Relaxed structures: YInO3

In YInO3, one In atom in 6 was replaced by Li, V or As. All runs used one cell of 30 atoms, in which the atoms and the lattice relaxed.

YInO3 (P63cm), relaxed in SG4 (VASP):
{"group": "P6_3cm", "cell": {"a": 6.273, "c": 12.23}, "sites": [["In", "6c", 0, 0.3334, 0.2654], ["O", "2a", 0, 0, 0.2992], ["O", "4b", "1/3", "2/3", 0.2349], ["O", "6c", 0, 0.3054, 0.0932], ["O", "6c", 0, 0.3631, 0.4356], ["Y", "2a", 0, 0, 0.4952], ["Y", "4b", "1/3", "2/3", 0.031]]}

Li substituting for In in YInO3 (P63cm), 1 in 6, spin-polarized, relaxed in HSE06 (our DFT code):
30
Lattice="6.2411 0 -0.0537 -3.1206 5.45 0.0269 -0.1046 0 12.2028" pbc="T T T"
Y 3.19 1.873 0.429
Y 0.07 3.577 0.456
O 1.975 0 1.026
O -0.898 1.632 1.126
O 2.223 3.818 1.099
O 3.148 1.81 2.812
O 0.027 3.64 2.839
In -0.998 1.827 3.247
In 2.123 3.623 3.22
Li 2.257 0 3.289
O 0.067 0 3.719
O 2.113 0 5.263
O 4.996 1.973 5.286
O 1.876 3.477 5.313
Y 6.081 0 5.972
Y 3.009 1.891 6.441
Y -0.111 3.559 6.468
O 4.111 0 7.15
O 3.964 3.794 7.225
O 0.844 1.656 7.252
O 3.033 1.836 8.969
O -0.087 3.614 8.995
In 4.015 0 9.282
In 0.951 1.809 9.348
In 4.072 3.641 9.321
O 6.105 0 9.635
O 3.845 0 11.368
O 1.068 1.936 11.413
O -2.053 3.514 11.44
Y 6.075 0 12.042

Li substituting for In in YInO3 (P63cm), 1 in 6, spin-polarized, relaxed in PBEsol (our DFT code):
30
Lattice="6.2423 0 -0.0133 -3.1212 5.4195 0.0067 -0.0259 0 12.162" pbc="T T T"
Y 3.115 1.797 0.453
Y -0.006 3.623 0.459
O 1.931 0 1.087
O -0.947 1.642 1.119
O 2.174 3.778 1.112
O 3.109 1.796 2.836
O -0.012 3.624 2.843
Li 2.091 0 3.245
In -1.039 1.804 3.223
In 2.082 3.615 3.217
O 0.008 0 3.633
O 2.218 0 5.345
O 5.093 1.972 5.292
O 1.972 3.448 5.298
Y 0.013 0 5.945
Y 3.097 1.796 6.411
Y -0.024 3.624 6.418
O 4.32 0 7.195
O 0.922 1.662 7.217
O 4.043 3.757 7.21
O 3.1 1.804 8.928
O -0.021 3.616 8.935
In 4.138 0 9.295
In 1.02 1.812 9.313
In 4.141 3.607 9.306
O -0.021 0 9.72
O 3.949 0 11.373
O 1.115 1.968 11.388
O -2.006 3.451 11.395
Y -0.022 0 12.113

Li substituting for In in YInO3 (P63cm), 1 in 6, spin-polarized, relaxed in r2SCAN (our DFT code):
30
Lattice="6.2437 0 -0.0597 -3.1218 5.4484 0.0298 -0.1161 0 12.2279" pbc="T T T"
Y 3.173 1.845 0.431
Y 0.051 3.604 0.461
O 1.978 0 1.051
O -0.899 1.633 1.145
O 2.223 3.816 1.115
O 3.131 1.79 2.825
O 0.009 3.658 2.855
In 2.116 3.618 3.221
Li 2.205 0 3.28
In -1.006 1.83 3.251
O 0.081 0 3.706
O 2.099 0 5.288
O 4.994 1.972 5.274
O 1.872 3.477 5.304
Y 6.108 0 5.97
Y 2.998 1.863 6.435
Y -0.124 3.586 6.465
O 4.138 0 7.17
O 3.954 3.784 7.233
O 0.832 1.664 7.263
O 3.025 1.828 8.975
O -0.097 3.62 9.005
In 4.022 0 9.301
In 4.064 3.635 9.333
In 0.943 1.814 9.363
O 6.113 0 9.662
O 3.853 0 11.388
O 1.056 1.951 11.436
O -2.065 3.497 11.466
Y 6.101 0 12.082

V substituting for In in YInO3 (P63cm), 1 in 6, spin-polarized, relaxed in HSE06 (our DFT code):
30
Lattice="6.2373 0 0.0219 -3.1187 5.4003 -0.0109 0.0425 0 12.1991" pbc="T T T"
Y 3.071 1.767 0.415
Y -0.047 3.633 0.404
O 1.883 0 1.2
O 5.256 1.67 1.195
O 2.137 3.731 1.184
O 3.055 1.683 2.947
O -0.063 3.717 2.936
In 5.206 1.796 3.246
In 2.088 3.604 3.235
V 2.109 0 3.283
O 0.152 0 3.565
O 2.302 0 5.24
O -1.081 1.937 5.268
O 2.038 3.464 5.279
Y 0.068 0 6.004
Y 0.04 3.613 6.449
Y 3.159 1.787 6.46
O 4.367 0 7.246
O 0.999 1.66 7.231
O -2.12 3.74 7.22
O 3.152 1.797 9.001
O 0.033 3.603 8.99
In 1.072 1.804 9.338
In 4.19 3.596 9.349
In 4.195 0 9.351
O 0.036 0 9.714
O 4.013 0 11.427
O 1.147 1.953 11.413
O 4.265 3.447 11.424
Y 0.049 0 12.166

V substituting for In in YInO3 (P63cm), 1 in 6, spin-polarized, relaxed in PBEsol (our DFT code):
30
Lattice="6.2255 0 0.041 -3.1127 5.3881 -0.0205 0.08 0 12.1849" pbc="T T T"
Y 3.048 1.761 0.433
Y -0.064 3.627 0.413
O 1.841 0 1.216
O 5.234 1.663 1.217
O 2.122 3.725 1.196
O 3.022 1.641 2.927
O -0.091 3.747 2.907
In 2.078 3.6 3.247
V 2.1 0 3.261
In 5.191 1.788 3.267
O 0.223 0 3.588
O 2.357 0 5.216
O -1.041 1.934 5.264
O 2.072 3.454 5.284
Y 0.118 0 5.992
Y 0.078 3.609 6.449
Y 3.191 1.779 6.47
O 4.404 0 7.233
O 1.031 1.652 7.207
O -2.081 3.736 7.187
O 0.064 3.597 8.945
O 3.177 1.791 8.966
In 1.1 1.802 9.334
In 4.219 0 9.356
In 4.213 3.586 9.355
O 0.067 0 9.736
O 1.171 1.958 11.428
O 4.283 3.43 11.448
O 4.024 0 11.451
Y 6.295 0 12.185

V substituting for In in YInO3 (P63cm), 1 in 6, spin-polarized, relaxed in r2SCAN (our DFT code):
30
Lattice="6.2468 0 0.0247 -3.1234 5.4074 -0.0124 0.048 0 12.2264" pbc="T T T"
Y 3.073 1.768 0.424
Y -0.051 3.639 0.412
O 1.874 0 1.203
O 5.264 1.667 1.201
O 2.141 3.74 1.188
O 3.059 1.685 2.946
O -0.065 3.723 2.934
In 2.091 3.611 3.244
V 2.115 0 3.295
In 5.215 1.797 3.257
O 0.158 0 3.582
O 2.319 0 5.25
O -1.08 1.944 5.281
O 2.043 3.463 5.293
Y 0.073 0 6.013
Y 3.169 1.79 6.482
Y 0.046 3.617 6.469
O 1.002 1.657 7.248
O -2.121 3.75 7.236
O 4.386 0 7.265
O 3.161 1.799 9.008
O 0.037 3.609 8.996
In 4.207 0 9.375
In 1.078 1.807 9.361
In 4.201 3.6 9.373
O 0.041 0 9.745
O 1.154 1.964 11.44
O 4.016 0 11.454
O 4.277 3.443 11.452
Y 0.052 0 12.187

As substituting for In in YInO3 (P63cm), 1 in 6, relaxed in HSE06 (our DFT code):
30
Lattice="6.3483 0 -0.0266 -3.1741 5.3843 0.0133 -0.0518 0 12.2575" pbc="T T T"
Y 3.183 1.761 0.32
Y 0.009 3.624 0.333
O 2.025 0 0.953
O -0.948 1.713 1.21
O 2.226 3.671 1.196
O 3.137 1.576 3.007
O -0.037 3.808 3.021
As 2.145 0 3.35
In 5.254 1.828 3.254
In 2.08 3.557 3.268
O 5.997 0 3.807
O 2.355 0 5.158
O 1.969 3.328 5.338
O -1.205 2.056 5.351
Y 6.249 0 6.032
Y 3.156 1.826 6.492
Y -0.018 3.558 6.505
O 4.367 0 7.232
O 0.952 1.617 7.256
O -2.222 3.768 7.27
O 3.138 1.792 8.998
O -0.036 3.592 9.011
In 4.223 0 9.346
In 1.037 1.789 9.353
In -2.137 3.595 9.366
O -0.032 0 9.737
O 4.103 0 11.416
O 1.102 1.969 11.415
O 4.276 3.415 11.402
Y 0.012 0 12.215

As substituting for In in YInO3 (P63cm), 1 in 6, relaxed in PBEsol (our DFT code):
30
Lattice="6.3105 0 -0.0117 -3.1552 5.3895 0.0059 -0.0229 0 12.2157" pbc="T T T"
Y 3.151 1.767 0.361
Y -0.004 3.622 0.367
O 1.974 0 1.024
O -0.955 1.686 1.178
O 2.2 3.704 1.172
O 3.124 1.646 2.954
O -0.031 3.743 2.96
As 2.106 0 3.313
In -1.07 1.824 3.26
In 2.085 3.565 3.255
O 6.11 0 3.75
O 2.336 0 5.174
O -1.169 2.019 5.337
O 1.986 3.371 5.331
Y 6.256 0 6.025
Y 3.155 1.821 6.48
Y 0 3.569 6.486
O 4.365 0 7.213
O 0.965 1.622 7.23
O -2.19 3.768 7.235
O 3.144 1.796 8.948
O -0.012 3.593 8.954
In 4.211 0 9.331
In 1.051 1.794 9.336
In -2.104 3.596 9.342
O -0.012 0 9.74
O 4.06 0 11.405
O 1.121 1.972 11.405
O 4.277 3.418 11.399
Y 0.014 0 12.168

As substituting for In in YInO3 (P63cm), 1 in 6, relaxed in r2SCAN (our DFT code):
30
Lattice="6.3506 0 -0.0241 -3.1753 5.396 0.0121 -0.0469 0 12.2821" pbc="T T T"
Y 3.183 1.765 0.333
Y 0.007 3.631 0.346
O 2.014 0 0.97
O -0.948 1.708 1.208
O 2.227 3.688 1.196
O 3.138 1.589 2.997
O -0.038 3.807 3.009
In -1.09 1.838 3.285
In 2.085 3.558 3.273
As 2.141 0 3.354
O 6.002 0 3.809
O 2.358 0 5.171
O 1.972 3.336 5.348
O -1.203 2.06 5.36
Y 6.261 0 6.042
Y 3.161 1.828 6.512
Y -0.014 3.568 6.524
O 4.378 0 7.248
O 0.955 1.617 7.273
O -2.22 3.779 7.285
O 3.146 1.796 9.008
O -0.029 3.6 9.02
In 4.23 0 9.368
In 1.044 1.793 9.376
In -2.131 3.603 9.388
O -0.026 0 9.768
O 4.097 0 11.442
O 1.11 1.979 11.443
O 4.286 3.417 11.431
Y 0.01 0 12.236

As substituting for In in YInO3 (P63cm), 1 in 6, relaxed in SG4 (VASP):
30
Lattice="6.3108 0 -0.0109 -3.1554 5.3931 0.0054 -0.0213 0 12.2185" pbc="T T T"
Y 3.151 1.77 0.364
Y -0.004 3.624 0.37
O 1.971 0 1.037
O -0.955 1.685 1.175
O 2.201 3.708 1.17
O 3.122 1.65 2.949
O -0.033 3.743 2.954
As 2.098 0 3.304
In -1.069 1.825 3.261
In 2.086 3.568 3.255
O 6.126 0 3.748
O 2.336 0 5.177
O -1.168 2.019 5.339
O 1.987 3.374 5.333
Y 6.261 0 6.026
Y 3.156 1.82 6.48
Y 0.001 3.573 6.486
O 4.368 0 7.214
O 0.965 1.623 7.23
O -2.19 3.771 7.235
O 3.145 1.798 8.949
O -0.011 3.595 8.954
In 4.211 0 9.335
In 1.052 1.795 9.34
In -2.103 3.598 9.345
O -0.011 0 9.749
O 4.055 0 11.413
O 1.125 1.973 11.413
O 4.28 3.42 11.407
Y 0.015 0 12.174
